Relaxed structures: TiRu3Al2

One point defect at a time was put into TiRu3Al2: Ti-on-Al antisite; Al-on-Ti antisite; Al-on-Ru antisite (next to 8 Al). The perfect cell has 24 atoms. Its lattice was held, and the atoms relaxed.

A neutral Ti-on-Al antisite in TiRu3Al2 (P4/mmm), 24-atom cell, relaxed in r2SCAN:
{"group": "I4mm", "cell": {"a": 6.051, "c": 17.912}, "sites": [["Al", "2a", 0, 0, 0.3315], ["Al", "2a", 0, 0, 0.6676], ["Al", "2a", 0, 0, 0.8331], ["Al", "4b", 0, 0.5, 0.1682], ["Al", "4b", 0, 0.5, 0.3321], ["Ru", "8c", 0.2477, 0.2477, 0.7506], ["Ru", "8c", 0.2494, 0.2494, 0.5837], ["Ru", "8c", 0.2496, 0.2496, 0.4155], ["Ti", "2a", 0, 0, 0.1704], ["Ti", "2a", 0, 0, 0.4997], ["Ti", "2a", 0, 0, 0.9985], ["Ti", "4b", 0, 0.5, 0.4997]]}

A neutral Ti-on-Al antisite in TiRu3Al2 (P4/mmm), 24-atom cell, relaxed in PBEsol:
{"group": "I4mm", "cell": {"a": 6.028, "c": 17.851}, "sites": [["Al", "2a", 0, 0, 0.3316], ["Al", "2a", 0, 0, 0.6673], ["Al", "2a", 0, 0, 0.8333], ["Al", "4b", 0, 0.5, 0.1679], ["Al", "4b", 0, 0.5, 0.3324], ["Ru", "8c", 0.2477, 0.2477, 0.7506], ["Ru", "8c", 0.2496, 0.2496, 0.4158], ["Ru", "8c", 0.2497, 0.2497, 0.5835], ["Ti", "2a", 0, 0, 0.1702], ["Ti", "2a", 0, 0, 0.4998], ["Ti", "2a", 0, 0, 0.9986], ["Ti", "4b", 0, 0.5, 0.4997]]}

A neutral Al-on-Ti antisite in TiRu3Al2 (P4/mmm), 24-atom cell, relaxed in r2SCAN:
{"group": "I4/mmm", "cell": {"a": 6.051, "c": 17.912}, "sites": [["Al", "2a", 0, 0, 0], ["Al", "4e", 0, 0, 0.1688], ["Al", "4e", 0, 0, 0.3325], ["Al", "8g", 0, 0.5, 0.1682], ["Ru", "8f", 0.25, 0.25, 0.25], ["Ru", "16m", 0.2491, 0.2491, 0.0846], ["Ti", "2b", 0, 0, 0.5], ["Ti", "4c", 0, 0.5, 0]]}

A neutral Al-on-Ti antisite in TiRu3Al2 (P4/mmm), 24-atom cell, relaxed in PBEsol:
{"group": "I4/mmm", "cell": {"a": 6.028, "c": 17.851}, "sites": [["Al", "2a", 0, 0, 0], ["Al", "4e", 0, 0, 0.1684], ["Al", "4e", 0, 0, 0.3328], ["Al", "8g", 0, 0.5, 0.1678], ["Ru", "8f", 0.25, 0.25, 0.25], ["Ru", "16m", 0.2493, 0.2493, 0.0844], ["Ti", "2b", 0, 0, 0.5], ["Ti", "4c", 0, 0.5, 0]]}

A neutral Al-on-Ru antisite (next to 8 Al) in TiRu3Al2 (P4/mmm), 24-atom cell, relaxed in r2SCAN:
{"group": "I4/mmm", "cell": {"a": 6.051, "c": 17.912}, "sites": [["Al", "2b", 0, 0, 0.5], ["Al", "16m", 0.2378, 0.2378, 0.0848], ["Ru", "2a", 0, 0, 0], ["Ru", "4c", 0, 0.5, 0], ["Ru", "4e", 0, 0, 0.1701], ["Ru", "4e", 0, 0, 0.3425], ["Ru", "8g", 0, 0.5, 0.1658], ["Ti", "8f", 0.25, 0.25, 0.25]]}

A neutral Al-on-Ru antisite (next to 8 Al) in TiRu3Al2 (P4/mmm), 24-atom cell, relaxed in PBEsol:
{"group": "I4/mmm", "cell": {"a": 6.028, "c": 17.851}, "sites": [["Al", "2b", 0, 0, 0.5], ["Al", "16m", 0.2381, 0.2381, 0.085], ["Ru", "2a", 0, 0, 0], ["Ru", "4c", 0, 0.5, 0], ["Ru", "4e", 0, 0, 0.1705], ["Ru", "4e", 0, 0, 0.3422], ["Ru", "8g", 0, 0.5, 0.166], ["Ti", "8f", 0.25, 0.25, 0.25]]}
